Relaxed structures from a DFT study of interstitial Pd in Al2O3 (R-3c)

They can include metastable forms and reference structures, such as a clean host or a free molecule. Learned potentials proposed many of the starting structures, and made any amorphous part.

A periodic cell (Al32O48Pd, charge -2), relaxed in r2SCAN:
81
Lattice="-4.7595 -8.2436 0 -9.5189 0 0 -4.7595 -2.7479 -8.6638" pbc="T T T"
O -14.688 -10.233 -8.622
Al -16.557 -9.921 -8.529
Al -14.299 -8.359 -8.45
Al -9.467 -8.243 -8.423
Al -11.954 -4.26 -8.4
Al -7.122 -4.124 -8.422
O -11.062 -8.342 -7.58
O -13.566 -6.801 -7.6
O -8.773 -6.744 -7.577
O -10.967 -5.544 -7.58
O -6.24 -5.528 -7.574
O -13.606 -4.301 -7.563
O -8.772 -4.244 -7.599
O -6.356 -2.674 -7.569
O -8.601 -9.635 -7.542
O -15.936 -8.408 -7.482
O -13.107 -9.487 -7.397
O -11.442 -2.897 -7.26
Al -9.519 -2.677 -6.922
Al -11.898 -6.919 -6.787
Al -7.149 -6.897 -6.734
Al -4.751 -2.785 -6.708
Al -14.289 -5.533 -6.272
Al -9.507 -5.482 -6.256
Al -11.835 -9.617 -6.168
Al -16.675 -9.639 -6.099
O -10.408 -6.91 -5.469
O -12.632 -5.606 -5.481
O -10.175 -3.962 -5.464
O -10.197 -9.766 -5.419
O -14.98 -9.719 -5.417
O -12.632 -8.094 -5.427
O -7.864 -8.143 -5.393
O -15.192 -6.884 -5.406
O -7.842 -5.605 -5.431
O -5.478 -4.048 -5.405
O -8.001 -2.744 -5.378
O -12.866 -2.741 -5.328
Al -11.873 -4.106 -4.654
Al -14.25 -8.249 -4.556
Al -7.117 -4.126 -4.573
Al -9.509 -8.258 -4.494
Al -11.87 -6.88 -4.214
Al -7.093 -6.877 -4.111
Al -9.496 -2.756 -4.146
Al -4.746 -2.744 -4.046
O -11.012 -5.275 -3.618
O -11.068 -8.416 -3.476
O -6.195 -8.248 -3.252
O -13.56 -6.972 -3.259
O -8.699 -6.984 -3.339
O -8.556 -4.112 -3.262
O -3.809 -4.132 -3.265
O -11.16 -2.813 -3.264
O -6.401 -5.397 -3.248
O -6.391 -2.897 -3.239
O -8.792 -1.276 -3.244
O -4.03 -1.261 -3.221
Al -9.448 -5.516 -2.541
Al -4.769 -5.463 -2.395
Al -7.121 -1.398 -2.415
Al -2.401 -1.335 -2.4
Al -14.281 -8.267 -1.904
Al -7.159 -4.144 -1.919
Al -11.882 -4.04 -1.922
Pd -11.387 -6.51 -1.85
Al -9.562 -8.102 -1.627
O -7.792 -8.333 -1.068
O -5.469 -6.772 -1.077
O -8.067 -5.545 -1.081
O -3.477 -5.274 -1.086
O -10.241 -4.155 -1.091
O -5.564 -4.208 -1.078
O -7.889 -2.704 -1.068
O -3.122 -2.593 -1.089
O -10.451 -1.387 -1.075
O -5.724 -1.44 -1.089
O -12.714 -8.519 -0.99
Al -4.762 -2.767 -0.251
Al -7.085 -6.857 -0.166
Al -9.537 -2.768 -0.233

A periodic cell (Al32O48Pd, charge +3, atomic moments summing to 1 μB), relaxed in r2SCAN:
81
Lattice="-4.7595 -8.2436 0 -9.5189 0 0 -4.7595 -2.7479 -8.6638" pbc="T T T"
Al -14.287 -8.226 -8.406
Al -9.502 -8.222 -8.406
Al -7.127 -4.12 -8.398
Al -11.867 -4.115 -8.167
O -13.37 -9.644 -7.635
O -11.185 -8.311 -7.631
O -6.356 -2.621 -7.628
O -8.629 -9.583 -7.507
O -15.923 -8.337 -7.547
O -13.546 -6.782 -7.512
O -8.786 -6.752 -7.537
O -10.936 -5.488 -7.47
O -6.21 -5.477 -7.537
O -13.544 -4.253 -7.488
O -8.721 -4.209 -7.463
O -11.197 -2.593 -7.486
Al -11.881 -6.852 -6.714
Al -7.135 -6.857 -6.717
Al -4.746 -2.761 -6.725
Al -9.541 -2.729 -6.729
Al -11.893 -9.612 -6.597
Al -16.667 -9.593 -6.215
Al -14.285 -5.485 -6.207
Al -9.508 -5.489 -6.198
O -15.008 -9.729 -5.404
O -10.387 -9.654 -5.351
O -12.619 -8.252 -5.389
O -7.851 -8.121 -5.376
O -10.459 -6.87 -5.358
O -15.213 -6.838 -5.381
O -12.63 -5.618 -5.369
O -7.878 -5.622 -5.364
O -10.231 -3.985 -5.369
O -5.492 -3.974 -5.371
O -12.853 -2.717 -5.37
O -7.944 -2.65 -5.374
Al -14.371 -8.212 -4.577
Al -9.453 -8.183 -4.553
Al -7.137 -4.187 -4.568
Al -11.906 -4.104 -4.537
Al -11.937 -9.591 -4.295
Al -9.622 -2.782 -4.057
Al -7.144 -6.855 -4.049
Al -11.911 -6.744 -4.045
Al -4.675 -2.776 -4.046
O -8.83 -1.27 -3.368
O -11.058 -8.232 -3.294
O -6.389 -2.795 -3.288
O -6.225 -8.233 -3.223
O -13.541 -6.998 -3.231
O -8.808 -6.976 -3.212
O -6.408 -5.352 -3.22
O -11.156 -5.337 -3.214
O -8.575 -4.069 -3.228
O -3.825 -4.132 -3.217
O -11.213 -2.843 -3.22
O -4.08 -1.24 -3.21
Al -9.525 -5.47 -2.381
Al -4.742 -5.484 -2.38
Al -2.385 -1.371 -2.375
Pd -7.122 -1.36 -2.019
Al -14.314 -8.21 -1.902
Al -7.135 -4.159 -1.88
Al -11.894 -4.106 -1.869
Al -9.464 -8.216 -1.84
O -7.817 -8.358 -1.085
O -10.28 -6.757 -1.076
O -5.48 -6.713 -1.096
O -8.083 -5.498 -1.094
O -5.479 -4.183 -1.075
O -10.398 -1.384 -1.083
O -12.82 -5.481 -1.046
O -10.238 -4.225 -1.047
O -3.09 -2.621 -1.036
O -12.745 -8.295 -0.872
O -7.834 -2.749 -0.861
O -5.495 -1.258 -0.777
Al -7.127 -6.853 -0.383
Al -11.889 -6.808 -0.165
Al -9.557 -2.752 -0.162
Al -4.7 -2.766 -0.152

A periodic cell (Al32O48Pd, charge +4), relaxed in HSE06:
81
Lattice="-4.7595 -8.2436 0 -9.5189 0 0 -4.7595 -2.7479 -8.6638" pbc="T T T"
Al -14.217 -8.223 -8.449
Al -9.502 -8.231 -8.445
Al -11.845 -4.129 -8.444
Al -7.098 -4.113 -8.244
O -8.587 -9.648 -7.687
O -15.908 -8.309 -7.684
O -11.086 -2.624 -7.681
O -13.34 -9.595 -7.557
O -11.134 -8.354 -7.584
O -8.754 -6.782 -7.571
O -13.514 -6.746 -7.589
O -10.924 -5.48 -7.596
O -6.146 -5.477 -7.557
O -8.753 -4.25 -7.553
O -13.478 -4.203 -7.567
O -6.386 -2.612 -7.551
Al -11.855 -6.847 -6.797
Al -7.095 -6.837 -6.81
Al -9.469 -2.765 -6.785
Al -4.742 -2.735 -6.768
Al -16.636 -9.606 -6.67
Al -11.852 -9.625 -6.272
Al -14.211 -5.467 -6.283
Al -9.487 -5.489 -6.269
O -15.127 -9.715 -5.447
O -10.178 -9.738 -5.409
O -7.812 -8.275 -5.42
O -12.516 -8.123 -5.407
O -15.209 -6.811 -5.43
O -10.407 -6.85 -5.433
O -12.593 -5.632 -5.425
O -7.828 -5.621 -5.434
O -10.217 -3.983 -5.411
O -5.419 -3.983 -5.425
O -12.668 -2.668 -5.423
O -8.058 -2.721 -5.411
Al -9.545 -8.209 -4.616
Al -11.865 -4.201 -4.615
Al -7.089 -4.106 -4.592
Pd -14.22 -8.214 -4.506
Al -11.894 -1.386 -4.359
Al -11.799 -6.846 -4.11
Al -7.144 -6.746 -4.1
Al -9.415 -2.832 -4.09
Al -4.787 -2.788 -4.085
O -10.894 -8.253 -3.268
O -6.312 -8.291 -3.305
O -8.748 -7.004 -3.285
O -6.354 -5.36 -3.266
O -11.117 -5.333 -3.271
O -8.532 -4.147 -3.26
O -3.767 -4.095 -3.281
O -6.384 -2.858 -3.26
O -11.134 -2.687 -3.282
O -3.85 -1.321 -3.274
O -13.464 -6.981 -3.217
O -8.767 -1.292 -3.22
Al -9.463 -5.487 -2.417
Al -4.742 -5.444 -2.409
Al -7.042 -1.381 -2.405
Al -2.34 -1.402 -2.03
Al -9.47 -8.211 -1.919
Al -11.866 -4.145 -1.917
Al -7.104 -4.114 -1.912
Al -14.186 -8.239 -1.793
O -12.806 -5.507 -1.153
O -12.536 -8.367 -1.124
O -5.475 -6.765 -1.122
O -10.187 -6.727 -1.142
O -8.022 -5.492 -1.093
O -10.203 -4.197 -1.128
O -5.444 -4.231 -1.094
O -7.823 -2.616 -1.099
O -5.595 -1.381 -1.128
O -7.848 -8.352 -1.026
O -3.042 -2.683 -1.008
O -10.376 -1.334 -1.007
Al -11.835 -6.853 -0.441
Al -7.108 -6.842 -0.233
Al -9.456 -2.756 -0.238
Al -4.727 -2.755 -0.239

A periodic cell (Al32O48Pd, charge +3, net moment 1 μB), relaxed in HSE06:
81
Lattice="-4.7595 -8.2436 0 -9.5189 0 0 -4.7595 -2.7479 -8.6638" pbc="T T T"
Al -14.301 -8.226 -8.469
Al -11.904 -4.079 -8.462
Al -7.182 -4.088 -8.452
Al -9.546 -8.224 -8.252
O -13.525 -6.731 -7.693
O -6.26 -5.503 -7.682
O -13.585 -4.173 -7.702
O -13.382 -9.568 -7.634
O -8.598 -9.587 -7.553
O -15.929 -8.309 -7.582
O -11.2 -8.348 -7.554
O -8.838 -6.716 -7.57
O -11.03 -5.453 -7.574
O -8.815 -4.208 -7.597
O -11.201 -2.6 -7.608
O -6.441 -2.64 -7.559
Al -11.914 -6.861 -6.773
Al -7.189 -6.849 -6.803
Al -9.547 -2.696 -6.796
Al -4.769 -2.714 -6.782
Al -14.288 -5.476 -6.668
Al -16.688 -9.592 -6.272
Al -11.93 -9.573 -6.278
Al -9.565 -5.45 -6.288
O -7.911 -5.673 -5.453
O -5.38 -4.137 -5.476
O -8.213 -2.548 -5.471
O -15.088 -9.689 -5.431
O -10.271 -9.743 -5.421
O -12.655 -8.058 -5.424
O -7.873 -8.096 -5.431
O -15.102 -6.756 -5.416
O -10.49 -6.829 -5.433
O -12.758 -5.529 -5.42
O -10.251 -3.976 -5.436
O -12.852 -2.735 -5.417
Al -14.293 -8.295 -4.62
Al -9.545 -8.213 -4.599
Al -11.847 -4.054 -4.617
Pd -7.191 -4.086 -4.57
Al -4.762 -5.485 -4.349
Al -11.847 -6.876 -4.096
Al -7.219 -6.915 -4.085
Al -9.563 -2.689 -4.131
Al -4.746 -2.632 -4.1
O -10.982 -8.228 -3.272
O -6.211 -8.209 -3.279
O -8.829 -6.949 -3.27
O -13.561 -6.815 -3.28
O -11.222 -5.343 -3.287
O -3.982 -4.179 -3.285
O -11.229 -2.845 -3.276
O -8.817 -1.191 -3.271
O -4.037 -1.205 -3.268
O -6.245 -5.519 -3.208
O -8.666 -4.058 -3.211
O -6.389 -2.824 -3.243
Al -9.561 -5.492 -2.426
Al -7.167 -1.31 -2.423
Al -2.406 -1.343 -2.428
Al -4.771 -5.484 -2.03
Al -14.32 -8.234 -1.925
Al -9.536 -8.217 -1.924
Al -11.9 -4.094 -1.929
Al -7.171 -4.072 -1.886
O -12.651 -8.293 -1.135
O -7.882 -8.334 -1.103
O -10.275 -6.725 -1.113
O -8.057 -5.481 -1.138
O -10.257 -4.223 -1.141
O -7.879 -2.575 -1.143
O -3.159 -2.627 -1.133
O -10.49 -1.354 -1.144
O -5.708 -1.348 -1.105
O -5.481 -6.778 -0.992
O -12.815 -5.433 -1.017
O -5.549 -4.209 -1.013
Al -9.541 -2.715 -0.452
Al -7.182 -6.856 -0.244
Al -11.903 -6.846 -0.244
Al -4.782 -2.704 -0.245

A periodic cell (Al32O48Pd, charge +2, net moment 2 μB), relaxed in HSE06:
81
Lattice="-4.7595 -8.2436 0 -9.5189 0 0 -4.7595 -2.7479 -8.6638" pbc="T T T"
Al -9.535 -8.264 -8.437
Al -11.924 -4.111 -8.436
Al -7.134 -4.117 -8.436
Al -14.29 -8.244 -8.246
O -8.766 -6.756 -7.661
O -11.003 -5.529 -7.659
O -8.821 -4.203 -7.659
O -8.613 -9.611 -7.572
O -11.176 -8.365 -7.577
O -6.223 -5.488 -7.577
O -13.552 -4.234 -7.571
O -11.193 -2.636 -7.577
O -6.427 -2.644 -7.572
O -13.355 -9.622 -7.54
O -15.95 -8.366 -7.539
O -13.565 -6.745 -7.539
Al -11.919 -6.888 -6.753
Al -7.131 -6.872 -6.753
Al -9.54 -2.732 -6.753
Al -4.771 -2.749 -6.749
Al -9.528 -5.497 -6.618
Al -16.681 -9.609 -6.248
Al -11.913 -9.633 -6.248
Al -14.276 -5.492 -6.248
O -10.43 -6.961 -5.507
O -7.815 -5.545 -5.509
O -10.349 -3.986 -5.506
O -10.277 -9.764 -5.411
O -15.022 -9.726 -5.408
O -12.642 -8.14 -5.408
O -7.885 -8.102 -5.397
O -15.207 -6.871 -5.407
O -12.607 -5.622 -5.396
O -5.464 -4.013 -5.411
O -8.099 -2.771 -5.396
O -12.851 -2.718 -5.411
Al -9.527 -8.338 -4.584
Al -14.29 -8.246 -4.573
Al -11.993 -4.079 -4.585
Al -7.072 -4.074 -4.585
Pd -9.531 -5.497 -4.329
Al -11.989 -6.921 -4.073
Al -7.069 -6.916 -4.073
Al -9.535 -2.657 -4.074
Al -4.772 -2.749 -4.085
O -10.963 -8.224 -3.262
O -6.455 -5.373 -3.262
O -3.855 -4.124 -3.251
O -11.177 -2.893 -3.261
O -6.42 -2.855 -3.251
O -4.04 -1.269 -3.25
O -6.21 -8.277 -3.247
O -13.598 -6.982 -3.247
O -8.713 -7.009 -3.152
O -8.633 -4.034 -3.15
O -8.785 -1.231 -3.247
O -11.247 -5.449 -3.15
Al -4.785 -5.503 -2.411
Al -7.149 -1.361 -2.41
Al -2.381 -1.385 -2.41
Al -9.534 -5.497 -2.04
Al -9.522 -8.263 -1.905
Al -14.291 -8.245 -1.909
Al -11.931 -4.123 -1.905
Al -7.143 -4.107 -1.906
O -12.635 -8.351 -1.087
O -7.869 -8.358 -1.081
O -5.51 -6.76 -1.087
O -12.839 -5.507 -1.081
O -5.497 -4.25 -1.119
O -7.886 -2.63 -1.081
O -3.112 -2.629 -1.119
O -10.449 -1.384 -1.086
O -5.707 -1.373 -1.118
O -10.241 -6.792 -1
O -8.059 -5.466 -0.999
O -10.296 -4.238 -0.997
Al -4.772 -2.751 -0.413
Al -11.928 -6.877 -0.222
Al -7.138 -6.884 -0.222
Al -9.527 -2.731 -0.221

A periodic cell (Al32O48Pd, charge +1, net moment 1 μB), relaxed in HSE06:
81
Lattice="-4.7595 -8.2436 0 -9.5189 0 0 -4.7595 -2.7479 -8.6638" pbc="T T T"
Al -14.292 -8.236 -8.427
Al -11.883 -4.109 -8.428
Al -7.158 -4.094 -8.429
Al -9.534 -8.219 -8.266
O -6.244 -5.522 -7.659
O -13.568 -4.198 -7.653
O -13.378 -9.585 -7.569
O -15.934 -8.347 -7.571
O -13.541 -6.728 -7.628
O -10.974 -5.478 -7.581
O -8.791 -4.211 -7.566
O -11.178 -2.626 -7.564
O -6.448 -2.579 -7.619
O -8.592 -9.597 -7.546
O -11.193 -8.326 -7.542
O -8.799 -6.728 -7.543
Al -4.797 -2.707 -6.777
Al -7.152 -6.867 -6.737
Al -11.901 -6.84 -6.728
Al -9.528 -2.721 -6.737
Al -14.315 -5.451 -6.548
Al -11.919 -9.579 -6.251
Al -16.668 -9.608 -6.238
Al -9.521 -5.468 -6.245
O -5.674 -3.887 -5.671
O -15.204 -6.92 -5.465
O -12.565 -5.538 -5.476
O -15.03 -9.724 -5.4
O -10.258 -9.676 -5.412
O -12.643 -8.086 -5.393
O -7.882 -8.116 -5.405
O -10.446 -6.842 -5.4
O -7.856 -5.598 -5.401
O -10.233 -3.987 -5.408
O -12.857 -2.742 -5.409
O -8.099 -2.688 -5.419
Al -9.531 -8.206 -4.569
Al -11.851 -4.055 -4.563
Al -7.205 -4.051 -4.627
Al -14.276 -8.282 -4.544
Pd -4.804 -5.347 -4.272
Al -11.865 -6.888 -4.052
Al -7.201 -6.893 -4.069
Al -9.522 -2.733 -4.085
Al -4.753 -2.628 -4.092
O -8.605 -4.108 -3.262
O -6.395 -2.883 -3.28
O -4.016 -1.202 -3.251
O -10.962 -8.259 -3.241
O -6.202 -8.22 -3.245
O -8.829 -6.96 -3.246
O -11.203 -5.357 -3.245
O -3.789 -3.93 -3.158
O -11.147 -2.824 -3.241
O -8.784 -1.292 -3.236
O -13.434 -7.112 -3.087
O -6.527 -5.455 -3.106
Al -9.534 -5.479 -2.411
Al -7.125 -1.383 -2.41
Al -2.381 -1.347 -2.407
Al -4.74 -5.591 -2.074
Al -14.251 -8.288 -1.891
Al -9.525 -8.228 -1.916
Al -11.896 -4.084 -1.904
Al -7.147 -4.131 -1.921
O -7.876 -8.335 -1.091
O -10.262 -6.749 -1.08
O -8.083 -5.485 -1.064
O -10.248 -4.233 -1.108
O -7.85 -2.639 -1.113
O -3.112 -2.606 -1.066
O -10.454 -1.369 -1.098
O -5.673 -1.381 -1.09
O -12.605 -8.376 -1.044
O -5.471 -6.805 -0.985
O -12.801 -5.465 -1.009
O -5.496 -4.254 -1.025
Al -9.512 -2.744 -0.369
Al -11.888 -6.875 -0.215
Al -7.171 -6.86 -0.227
Al -4.757 -2.731 -0.229

A periodic cell (Al32O48Pd), relaxed in HSE06:
81
Lattice="-4.7595 -8.2436 0 -9.5189 0 0 -4.7595 -2.7479 -8.6638" pbc="T T T"
Al -14.289 -8.244 -8.421
Al -11.882 -4.124 -8.432
Al -7.128 -4.1 -8.398
Al -9.516 -8.232 -8.313
O -6.219 -5.578 -7.69
O -6.447 -2.538 -7.657
O -13.379 -9.59 -7.57
O -15.939 -8.367 -7.58
O -11.177 -8.317 -7.553
O -13.523 -6.749 -7.619
O -10.956 -5.481 -7.584
O -13.541 -4.226 -7.636
O -8.776 -4.211 -7.55
O -11.185 -2.641 -7.565
O -8.588 -9.612 -7.538
O -8.786 -6.74 -7.548
Al -4.797 -2.731 -6.778
Al -7.136 -6.883 -6.729
Al -11.888 -6.841 -6.725
Al -9.539 -2.717 -6.738
Al -14.285 -5.518 -6.47
Al -11.905 -9.576 -6.272
Al -16.679 -9.617 -6.228
Al -9.525 -5.478 -6.242
O -5.82 -3.93 -5.9
O -15.209 -6.951 -5.483
O -15.04 -9.725 -5.401
O -10.256 -9.707 -5.392
O -12.633 -8.11 -5.404
O -7.888 -8.13 -5.395
O -10.436 -6.858 -5.411
O -12.564 -5.597 -5.449
O -7.877 -5.615 -5.392
O -10.244 -3.991 -5.403
O -12.869 -2.759 -5.393
O -8.124 -2.658 -5.429
Al -7.241 -4.02 -4.709
Al -14.283 -8.25 -4.568
Al -9.537 -8.208 -4.567
Al -11.88 -4.096 -4.541
Pd -5.107 -4.952 -4.297
Al -11.894 -6.86 -4.08
Al -9.531 -2.716 -4.081
Al -7.173 -6.883 -4.047
Al -4.715 -2.618 -4.008
O -8.578 -4.109 -3.282
O -6.409 -2.848 -3.263
O -10.976 -8.241 -3.245
O -6.198 -8.247 -3.243
O -13.506 -7.019 -3.177
O -8.831 -6.97 -3.247
O -11.168 -5.371 -3.243
O -11.114 -2.816 -3.222
O -8.779 -1.258 -3.244
O -4.006 -1.189 -3.224
O -3.687 -3.932 -3.11
O -6.549 -5.617 -2.903
Al -9.516 -5.481 -2.416
Al -7.132 -1.368 -2.407
Al -2.361 -1.354 -2.383
Al -4.74 -5.594 -2.161
Al -14.256 -8.266 -1.913
Al -9.52 -8.218 -1.913
Al -11.874 -4.092 -1.88
Al -7.132 -4.148 -1.93
O -12.606 -8.365 -1.068
O -7.865 -8.33 -1.092
O -10.261 -6.755 -1.077
O -10.23 -4.236 -1.109
O -7.848 -2.643 -1.11
O -10.433 -1.359 -1.079
O -5.664 -1.373 -1.082
O -5.421 -6.806 -0.966
O -12.796 -5.482 -1.018
O -8.107 -5.472 -1.032
O -5.473 -4.24 -1.036
O -3.09 -2.593 -1.045
Al -7.152 -6.846 -0.256
Al -9.504 -2.747 -0.325
Al -11.886 -6.878 -0.215
Al -4.739 -2.734 -0.227

A periodic cell (Al32O48Pd, charge -1, net moment 1 μB), relaxed in HSE06:
81
Lattice="-4.7595 -8.2436 0 -9.5189 0 0 -4.7595 -2.7479 -8.6638" pbc="T T T"
Al -14.285 -8.24 -8.422
Al -11.879 -4.124 -8.42
Al -9.515 -8.236 -8.336
Al -7.082 -4.093 -8.323
O -6.216 -5.671 -7.751
O -6.44 -2.457 -7.708
O -13.392 -9.582 -7.57
O -15.934 -8.383 -7.574
O -11.176 -8.289 -7.564
O -13.517 -6.752 -7.607
O -8.79 -6.748 -7.556
O -10.95 -5.475 -7.57
O -13.534 -4.231 -7.631
O -11.178 -2.642 -7.562
O -8.592 -9.616 -7.534
O -8.76 -4.208 -7.535
Al -7.149 -6.907 -6.727
Al -11.887 -6.84 -6.717
Al -9.537 -2.713 -6.729
Al -4.81 -2.739 -6.745
Al -14.312 -5.513 -6.488
Al -11.908 -9.566 -6.3
Al -16.681 -9.628 -6.223
Al -9.538 -5.49 -6.238
O -5.986 -3.984 -6.153
O -15.22 -6.977 -5.479
O -15.038 -9.727 -5.396
O -10.27 -9.732 -5.399
O -12.632 -8.118 -5.404
O -7.892 -8.149 -5.392
O -10.427 -6.883 -5.408
O -7.912 -5.653 -5.404
O -12.536 -5.616 -5.431
O -10.245 -3.994 -5.397
O -12.839 -2.748 -5.392
O -8.127 -2.643 -5.428
Al -7.228 -4.038 -4.789
Al -14.279 -8.254 -4.562
Al -9.534 -8.242 -4.562
Al -11.898 -4.098 -4.529
Pd -5.172 -4.947 -4.368
Al -11.882 -6.857 -4.083
Al -9.523 -2.719 -4.076
Al -7.17 -6.875 -4.039
Al -4.752 -2.679 -3.954
O -8.569 -4.111 -3.296
O -6.2 -8.25 -3.234
O -10.975 -8.235 -3.235
O -13.498 -7.013 -3.188
O -8.83 -6.981 -3.245
O -11.146 -5.377 -3.243
O -11.103 -2.807 -3.206
O -6.431 -2.778 -3.168
O -8.788 -1.249 -3.23
O -4.016 -1.212 -3.216
O -3.654 -3.966 -3.052
O -6.558 -5.651 -2.853
Al -9.499 -5.48 -2.422
Al -2.366 -1.35 -2.356
Al -7.147 -1.336 -2.379
Al -4.711 -5.536 -2.211
Al -7.117 -4.123 -1.961
Al -14.262 -8.239 -1.911
Al -9.517 -8.218 -1.908
Al -11.849 -4.083 -1.854
O -12.609 -8.354 -1.062
O -7.865 -8.314 -1.099
O -10.258 -6.754 -1.071
O -10.206 -4.241 -1.121
O -7.851 -2.635 -1.085
O -10.423 -1.344 -1.059
O -5.396 -6.773 -0.984
O -12.778 -5.48 -1.01
O -8.109 -5.455 -1.032
O -5.464 -4.221 -1.037
O -3.079 -2.576 -1.028
O -5.658 -1.348 -1.043
Al -7.141 -6.822 -0.297
Al -9.499 -2.752 -0.331
Al -11.885 -6.876 -0.204
Al -4.726 -2.725 -0.219

A periodic cell (Al32O48Pd, charge -2), relaxed in HSE06:
81
Lattice="-4.7595 -8.2436 0 -9.5189 0 0 -4.7595 -2.7479 -8.6638" pbc="T T T"
Al -14.287 -8.235 -8.424
Al -11.886 -4.127 -8.4
Al -9.525 -8.245 -8.324
Al -7.022 -4.082 -8.201
O -11.187 -10.565 -7.753
O -15.737 -5.823 -7.826
O -13.413 -9.568 -7.567
O -15.933 -8.416 -7.561
O -11.188 -8.225 -7.568
O -13.517 -6.75 -7.592
O -8.8 -6.755 -7.557
O -10.954 -5.465 -7.554
O -13.546 -4.233 -7.616
O -8.599 -9.629 -7.516
O -8.77 -4.207 -7.533
O -11.182 -2.651 -7.546
Al -7.166 -6.948 -6.73
Al -11.904 -6.815 -6.699
Al -4.85 -2.774 -6.697
Al -9.537 -2.709 -6.723
Al -14.387 -5.5 -6.51
O -6.227 -4.039 -6.519
Al -11.915 -9.531 -6.34
Al -16.68 -9.644 -6.211
Al -9.556 -5.503 -6.238
O -15.239 -7.007 -5.462
O -15.029 -9.734 -5.382
O -10.29 -9.735 -5.412
O -7.894 -8.168 -5.386
O -12.636 -8.114 -5.395
O -10.418 -6.9 -5.398
O -7.939 -5.691 -5.422
O -12.5 -5.622 -5.396
O -10.233 -3.997 -5.385
O -12.801 -2.733 -5.371
O -8.117 -2.627 -5.435
Al -7.179 -4.073 -4.981
Al -14.276 -8.262 -4.552
Al -9.527 -8.263 -4.553
Al -11.902 -4.097 -4.516
Pd -5.2 -4.949 -4.414
Al -11.87 -6.847 -4.079
Al -9.497 -2.732 -4.066
Al -7.152 -6.865 -4.033
Al -4.803 -2.72 -3.961
O -8.54 -4.113 -3.302
O -6.195 -8.258 -3.218
O -10.973 -8.221 -3.223
O -13.5 -6.987 -3.19
O -8.814 -6.982 -3.245
O -11.123 -5.38 -3.237
O -11.094 -2.809 -3.187
O -8.781 -1.242 -3.215
O -4.028 -1.232 -3.217
O -3.649 -4.019 -3.029
O -6.38 -2.719 -3.048
O -6.508 -5.667 -2.824
Al -9.479 -5.473 -2.432
Al -2.378 -1.352 -2.325
Al -7.142 -1.311 -2.345
Al -4.684 -5.506 -2.208
Al -7.094 -4.096 -2.006
Al -14.268 -8.23 -1.9
Al -9.513 -8.215 -1.902
Al -11.839 -4.079 -1.838
O -12.614 -8.344 -1.051
O -7.864 -8.29 -1.119
O -10.256 -6.753 -1.064
O -10.184 -4.252 -1.146
O -7.855 -2.626 -1.062
O -5.366 -6.755 -0.987
O -12.758 -5.478 -0.99
O -8.107 -5.435 -1.043
O -5.45 -4.211 -1.031
O -3.079 -2.571 -1.03
O -10.422 -1.337 -1.024
O -5.654 -1.314 -0.998
Al -7.134 -6.792 -0.355
Al -9.499 -2.77 -0.335
Al -11.884 -6.879 -0.185
Al -4.714 -2.712 -0.218

A periodic cell (Al32O48Pd, charge +4), relaxed in DD-RSH-CAM:
81
Lattice="-4.7595 -8.2436 0 -9.5189 0 0 -4.7595 -2.7479 -8.6638" pbc="T T T"
Al -14.216 -8.223 -8.448
Al -9.501 -8.231 -8.441
Al -11.847 -4.13 -8.441
Al -7.098 -4.111 -8.241
O -8.583 -9.644 -7.681
O -15.908 -8.312 -7.681
O -11.09 -2.624 -7.678
O -13.338 -9.6 -7.56
O -11.137 -8.357 -7.586
O -8.749 -6.778 -7.572
O -13.513 -6.74 -7.592
O -10.92 -5.481 -7.597
O -6.146 -5.474 -7.558
O -8.752 -4.251 -7.551
O -13.483 -4.203 -7.566
O -6.39 -2.61 -7.547
Al -11.853 -6.847 -6.797
Al -7.089 -6.833 -6.809
Al -9.472 -2.768 -6.784
Al -4.745 -2.732 -6.767
Al -16.634 -9.606 -6.669
Al -11.857 -9.62 -6.27
Al -14.213 -5.466 -6.282
Al -9.486 -5.492 -6.269
O -15.131 -9.707 -5.441
O -10.18 -9.74 -5.409
O -7.813 -8.282 -5.417
O -12.528 -8.121 -5.405
O -10.409 -6.852 -5.433
O -15.204 -6.815 -5.429
O -12.59 -5.629 -5.429
O -7.826 -5.626 -5.431
O -10.213 -3.983 -5.41
O -5.417 -3.979 -5.423
O -12.665 -2.665 -5.416
O -8.061 -2.722 -5.41
Al -9.545 -8.212 -4.616
Al -11.862 -4.199 -4.615
Al -7.088 -4.106 -4.587
Pd -14.228 -8.216 -4.497
Al -11.893 -1.387 -4.359
Al -11.799 -6.847 -4.116
Al -7.147 -6.746 -4.101
Al -9.416 -2.829 -4.091
Al -4.784 -2.791 -4.085
O -10.889 -8.253 -3.27
O -6.311 -8.293 -3.323
O -8.749 -7.002 -3.284
O -6.357 -5.36 -3.266
O -11.121 -5.331 -3.273
O -8.533 -4.141 -3.259
O -3.767 -4.099 -3.28
O -6.381 -2.86 -3.26
O -11.135 -2.681 -3.286
O -3.843 -1.322 -3.28
O -13.468 -6.985 -3.226
O -8.766 -1.284 -3.229
Al -9.465 -5.483 -2.417
Al -4.743 -5.447 -2.407
Al -7.038 -1.382 -2.404
Al -2.34 -1.404 -2.032
Al -9.468 -8.207 -1.92
Al -11.871 -4.15 -1.916
Al -7.105 -4.114 -1.912
Al -14.181 -8.241 -1.785
O -12.807 -5.51 -1.152
O -12.534 -8.366 -1.125
O -5.469 -6.768 -1.119
O -10.188 -6.724 -1.144
O -8.026 -5.491 -1.092
O -10.207 -4.2 -1.127
O -5.442 -4.237 -1.094
O -7.819 -2.613 -1.098
O -5.597 -1.377 -1.127
O -7.844 -8.355 -1.031
O -3.043 -2.68 -1.012
O -10.378 -1.337 -1.014
Al -11.833 -6.852 -0.442
Al -7.108 -6.843 -0.235
Al -9.455 -2.757 -0.24
Al -4.727 -2.755 -0.24
